Relaxed structures: SrCaSi

In SrCaSi, every Si atom was replaced by Ge or Sn. Each began in the structure of SrCaSi, and the atoms and the lattice relaxed within its symmetry.

SrCaGe (Pnma), relaxed in PBEsol (VASP):
{"group": "Pnma", "cell": {"a": 8.015, "b": 4.913, "c": 9.042}, "sites": [["Ca", "4c", 0.1487, 0.25, 0.9257], ["Ge", "4c", 0.2327, 0.75, 0.1053], ["Sr", "4c", 0.0217, 0.25, 0.3202]]}

SrCaGe (Pnma), held on the lattice of SrCaSi, relaxed in PBEsol (VASP):
{"group": "Pnma", "cell": {"a": 7.979, "b": 4.891, "c": 9.016}, "sites": [["Ca", "4c", 0.1491, 0.25, 0.9256], ["Ge", "4c", 0.2329, 0.75, 0.1054], ["Sr", "4c", 0.0215, 0.25, 0.3198]]}
